Relaxed structures: Co3Zn

Films of Co3Zn with (11-20) faces were cut to different thicknesses. Each has the bulk's composition, and bare surfaces. The in-plane lattice was held at the bulk's, and all atoms relaxed.

The (11-20) surface of Co3Zn (P-6m2), 3.8 Å film, spin-polarized, relaxed in r2SCAN:
12
Lattice="8.1953 0 0 0 4.3786 0 0 0 15.5059" pbc="T T F"
Zn 4.098 2.198 6.397
Co 1.945 0.77 6.605
Co 6.25 0.77 6.605
Co 0 2.139 6.609
Co 2.014 2.906 7.753
Co 6.181 2.906 7.753
Co 0 4.349 7.753
Zn 4.098 4.356 7.753
Co 1.945 0.77 8.901
Co 6.25 0.77 8.901
Co 0 2.139 8.897
Zn 4.098 2.198 9.109

The (11-20) surface of Co3Zn (P-6m2), 3.8 Å film, spin-polarized, relaxed in PBEsol:
12
Lattice="8.0344 0 0 0 4.3404 0 0 0 15.5059" pbc="T T F"
Zn 4.017 2.188 6.389
Co 0 2.073 6.605
Co 1.929 0.792 6.652
Co 6.106 0.792 6.652
Co 1.953 2.914 7.753
Co 6.081 2.914 7.753
Co 0 4.235 7.753
Zn 4.017 4.29 7.753
Co 1.929 0.792 8.853
Co 6.106 0.792 8.853
Co 0 2.073 8.901
Zn 4.017 2.188 9.117

The (11-20) surface of Co3Zn (P-6m2), 5.0 Å film, spin-polarized, relaxed in r2SCAN:
16
Lattice="8.1953 0 0 0 4.3786 0 0 0 16.7589" pbc="T T F"
Zn 4.098 2.185 6.374
Co 0 2.135 6.646
Co 1.951 0.789 6.672
Co 6.244 0.789 6.672
Zn 4.098 4.341 7.606
Co 2.001 2.922 7.7
Co 6.194 2.922 7.7
Co 0 4.351 7.727
Co 0 2.161 9.032
Co 2.001 0.732 9.059
Co 6.194 0.732 9.059
Zn 4.098 2.152 9.153
Co 1.951 2.979 10.087
Co 6.244 2.979 10.087
Co 0 4.324 10.113
Zn 4.098 4.375 10.385

The (11-20) surface of Co3Zn (P-6m2), 5.0 Å film, spin-polarized, relaxed in PBEsol:
16
Lattice="8.0344 0 0 0 4.3404 0 0 0 16.7589" pbc="T T F"
Zn 4.017 2.183 6.334
Co 1.912 0.79 6.689
Co 6.123 0.79 6.689
Co 0 2.096 6.665
Zn 4.017 4.32 7.627
Co 1.977 2.901 7.706
Co 6.057 2.901 7.706
Co 0 4.274 7.741
Co 0 2.104 9.018
Co 1.977 0.731 9.052
Co 6.057 0.731 9.052
Zn 4.017 2.15 9.132
Co 1.912 2.96 10.07
Co 6.123 2.96 10.07
Co 0 4.266 10.094
Zn 4.017 0.012 10.424

The (11-20) surface of Co3Zn (P-6m2), 6.3 Å film, spin-polarized, relaxed in r2SCAN:
20
Lattice="8.1953 0 0 0 4.3786 0 0 0 18.0118" pbc="T T F"
Zn 4.098 2.2 6.371
Co 1.957 0.777 6.652
Co 6.238 0.777 6.652
Co 0 2.173 6.655
Zn 4.098 4.345 7.632
Co 1.98 2.916 7.728
Co 6.216 2.916 7.728
Co 0 4.367 7.76
Co 1.994 0.709 9.006
Co 6.201 0.709 9.006
Co 0 2.177 9.006
Zn 4.098 2.17 9.006
Co 1.98 2.916 10.284
Co 6.216 2.916 10.284
Co 0 4.367 10.252
Zn 4.098 4.345 10.38
Co 1.957 0.777 11.36
Co 6.238 0.777 11.36
Co 0 2.173 11.357
Zn 4.098 2.2 11.64

The (11-20) surface of Co3Zn (P-6m2), 6.3 Å film, spin-polarized, relaxed in PBEsol:
20
Lattice="8.0344 0 0 0 4.3404 0 0 0 18.0118" pbc="T T F"
Zn 4.017 2.171 6.346
Co 0 2.133 6.633
Co 1.894 0.791 6.667
Co 6.14 0.791 6.667
Zn 4.017 4.308 7.602
Co 1.948 2.898 7.739
Co 6.087 2.898 7.739
Co 0 4.291 7.765
Co 1.972 0.709 9.006
Co 6.062 0.709 9.006
Co 0 2.145 9.006
Zn 4.017 2.171 9.006
Co 0 4.291 10.247
Co 1.948 2.898 10.273
Co 6.087 2.898 10.273
Zn 4.017 4.308 10.41
Co 1.894 0.791 11.345
Co 6.14 0.791 11.345
Co 0 2.133 11.378
Zn 4.017 2.171 11.666

The (11-20) surface of Co3Zn (P-6m2), 7.5 Å film, spin-polarized, relaxed in r2SCAN:
24
Lattice="8.1953 0 0 0 4.3786 0 0 0 19.2648" pbc="T T F"
Zn 4.098 2.206 6.333
Co 1.959 0.78 6.653
Co 6.236 0.78 6.653
Co 0 2.16 6.669
Zn 4.098 4.353 7.605
Co 1.98 2.925 7.707
Co 6.215 2.925 7.707
Co 0 4.368 7.766
Co 1.98 0.72 9.019
Co 6.216 0.72 9.019
Co 0 2.16 9.028
Zn 4.098 2.175 8.996
Co 1.98 2.909 10.246
Co 6.216 2.909 10.246
Co 0 4.349 10.237
Zn 4.098 4.364 10.269
Co 0 2.178 11.499
Co 1.98 0.736 11.557
Co 6.215 0.736 11.557
Zn 4.098 2.163 11.66
Co 1.959 2.969 12.612
Co 6.236 2.969 12.612
Co 0 4.349 12.595
Zn 4.098 0.017 12.932

The (11-20) surface of Co3Zn (P-6m2), 7.5 Å film, spin-polarized, relaxed in PBEsol:
24
Lattice="8.0344 0 0 0 4.3404 0 0 0 19.2648" pbc="T T F"
Zn 4.017 2.173 6.302
Co 0 2.133 6.641
Co 1.905 0.791 6.671
Co 6.129 0.791 6.671
Zn 4.017 4.305 7.584
Co 1.945 2.896 7.712
Co 6.089 2.896 7.712
Co 0 4.306 7.771
Co 1.944 0.717 9.022
Co 6.09 0.717 9.022
Co 0 2.156 9.016
Zn 4.017 2.161 8.984
Co 1.944 2.887 10.242
Co 6.09 2.887 10.242
Co 0 4.326 10.249
Zn 4.017 4.331 10.28
Co 0 2.136 11.494
Co 1.945 0.726 11.553
Co 6.089 0.726 11.553
Zn 4.017 2.135 11.681
Co 1.905 2.962 12.593
Co 6.129 2.962 12.593
Co 0 4.304 12.624
Zn 4.017 0.002 12.963
